Relaxed structures: Fe2CoPdNi4

A uniaxial stress strained Fe2CoPdNi4 along [010]. Positive strain is tensile. Indices refer to the conventional cell of the ordered crystal (Pmmm). On the tetragonal axes of the simpler crystal in which Fe and Ni aren't told apart, [010] is of the type <100>. The atoms and the rest of the lattice relaxed, so that the only stress is the imposed one.

Fe2CoPdNi4 (Pmmm), -0.75% uniaxial strain along [010], spin-polarized, relaxed in PBEsol:
{"group": "Pmmm", "cell": {"a": 3.535, "b": 3.578, "c": 7.069}, "sites": [["Co", "1d", 0.5, 0, 0.5], ["Fe", "2q", 0, 0, 0.2416], ["Ni", "1b", 0.5, 0, 0], ["Ni", "1e", 0, 0.5, 0], ["Ni", "2t", 0.5, 0.5, 0.2417], ["Pd", "1g", 0, 0.5, 0.5]]}

Fe2CoPdNi4 (Pmmm), -1.5% uniaxial strain along [010], spin-polarized, relaxed in PBEsol:
{"group": "Pmmm", "cell": {"a": 3.545, "b": 3.551, "c": 7.088}, "sites": [["Co", "1d", 0.5, 0, 0.5], ["Fe", "2q", 0, 0, 0.2413], ["Ni", "1b", 0.5, 0, 0], ["Ni", "1e", 0, 0.5, 0], ["Ni", "2t", 0.5, 0.5, 0.242], ["Pd", "1g", 0, 0.5, 0.5]]}

Fe2CoPdNi4 (Pmmm), -2.25% uniaxial strain along [010], spin-polarized, relaxed in PBEsol:
{"group": "Pmmm", "cell": {"a": 3.524, "b": 3.556, "c": 7.107}, "sites": [["Co", "1g", 0, 0.5, 0.5], ["Fe", "2q", 0, 0, 0.241], ["Ni", "1b", 0.5, 0, 0], ["Ni", "1e", 0, 0.5, 0], ["Ni", "2t", 0.5, 0.5, 0.2423], ["Pd", "1d", 0.5, 0, 0.5]]}

Fe2CoPdNi4 (Pmmm), -2.25% uniaxial strain along [010], other dimensions held, spin-polarized, relaxed in PBEsol:
{"group": "Pmmm", "cell": {"a": 3.524, "b": 3.526, "c": 7.052}, "sites": [["Co", "1g", 0, 0.5, 0.5], ["Fe", "2q", 0, 0, 0.2412], ["Ni", "1b", 0.5, 0, 0], ["Ni", "1e", 0, 0.5, 0], ["Ni", "2t", 0.5, 0.5, 0.242], ["Pd", "1d", 0.5, 0, 0.5]]}
